Relaxed structures: ZrTiO4

In ZrTiO4, every Ti atom was replaced by Si, Ge or Hf. Each began in the structure of ZrTiO4, and the atoms and the lattice relaxed within its symmetry.

ZrTiO4 (R-3m), unstable to distortion according to a learned potential, relaxed in LDA (VASP):
{"group": "R-3m", "cell": {"a": 3.49, "c": 16.667}, "sites": [["O", "6c", 0, 0, 0.1304], ["O", "6c", 0, 0, 0.3787], ["Ti", "3b", 0, 0, 0.5], ["Zr", "3a", 0, 0, 0]]}

ZrSiO4 (R-3m), unstable to distortion according to a learned potential, relaxed in r2SCAN (VASP):
{"group": "R-3m", "cell": {"a": 3.574, "c": 15.338}, "sites": [["O", "6c", 0, 0, 0.1379], ["O", "6c", 0, 0, 0.3848], ["Si", "3b", 0, 0, 0.5], ["Zr", "3a", 0, 0, 0]]}

ZrSiO4 (R-3m), unstable to distortion according to a learned potential, relaxed in LDA (VASP):
{"group": "R-3m", "cell": {"a": 3.504, "c": 15.537}, "sites": [["O", "6c", 0, 0, 0.1367], ["O", "6c", 0, 0, 0.3846], ["Si", "3b", 0, 0, 0.5], ["Zr", "3a", 0, 0, 0]]}

ZrGeO4 (R-3m), unstable to distortion according to a learned potential, relaxed in r2SCAN (VASP):
{"group": "R-3m", "cell": {"a": 3.477, "c": 17.251}, "sites": [["Ge", "3b", 0, 0, 0.5], ["O", "6c", 0, 0, 0.1298], ["O", "6c", 0, 0, 0.3805], ["Zr", "3a", 0, 0, 0]]}

ZrGeO4 (R-3m), unstable to distortion according to a learned potential, relaxed in PBEsol (Quantum ESPRESSO):
{"group": "R-3m", "cell": {"a": 3.422, "c": 17.802}, "sites": [["Ge", "3b", 0, 0, 0.5], ["O", "6c", 0, 0, 0.1284], ["O", "6c", 0, 0, 0.3797], ["Zr", "3a", 0, 0, 0]]}

ZrGeO4 (R-3m), unstable to distortion according to a learned potential, relaxed in LDA (VASP):
{"group": "R-3m", "cell": {"a": 3.419, "c": 17.433}, "sites": [["Ge", "3b", 0, 0, 0.5], ["O", "6c", 0, 0, 0.129], ["O", "6c", 0, 0, 0.3802], ["Zr", "3a", 0, 0, 0]]}

ZrHfO4 (R-3m), unstable to distortion according to a learned potential, relaxed in LDA (VASP):
{"group": "R-3m", "cell": {"a": 3.542, "c": 17.351}, "sites": [["Hf", "3b", 0, 0, 0.5], ["O", "6c", 0, 0, 0.1258], ["O", "6c", 0, 0, 0.3759], ["Zr", "3a", 0, 0, 0]]}

ZrGeO4 (R-3m), held on the lattice of ZrTiO4, relaxed in r2SCAN (VASP):
{"group": "R-3m", "cell": {"a": 3.529, "c": 16.902}, "sites": [["Ge", "3b", 0, 0, 0.5], ["O", "6c", 0, 0, 0.1307], ["O", "6c", 0, 0, 0.3806], ["Zr", "3a", 0, 0, 0]]}

ZrGeO4 (R-3m), held on the lattice of ZrTiO4, relaxed in PBEsol (Quantum ESPRESSO):
{"group": "R-3m", "cell": {"a": 3.513, "c": 16.791}, "sites": [["Ge", "3b", 0, 0, 0.5], ["O", "6c", 0, 0, 0.1305], ["O", "6c", 0, 0, 0.38], ["Zr", "3a", 0, 0, 0]]}

ZrGeO4 (R-3m), held on the lattice of ZrTiO4, relaxed in LDA (VASP):
{"group": "R-3m", "cell": {"a": 3.49, "c": 16.667}, "sites": [["Ge", "3b", 0, 0, 0.5], ["O", "6c", 0, 0, 0.1308], ["O", "6c", 0, 0, 0.3803], ["Zr", "3a", 0, 0, 0]]}
